Relaxed structures: Sn5S3Te2

In Sn5S3Te2, every Sn atom was replaced by Zn, Ge or Hg. Each began in the structure of Sn5S3Te2, and the atoms and the lattice relaxed within its symmetry.

Zn5S3Te2 (I4/mmm), held on the lattice of Sn5S3Te2, relaxed in LDA (VASP) (doubtful: a control may not isolate what it is meant to, or may not be quite as described):
{"group": "I4/mmm", "cell": {"a": 4.21, "c": 29.529}, "sites": [["S", "2b", 0, 0, 0.5], ["S", "4e", 0, 0, 0.0752], ["Te", "4e", 0, 0, 0.3368], ["Zn", "2a", 0, 0, 0], ["Zn", "4e", 0, 0, 0.1522], ["Zn", "4e", 0, 0, 0.4239]]}
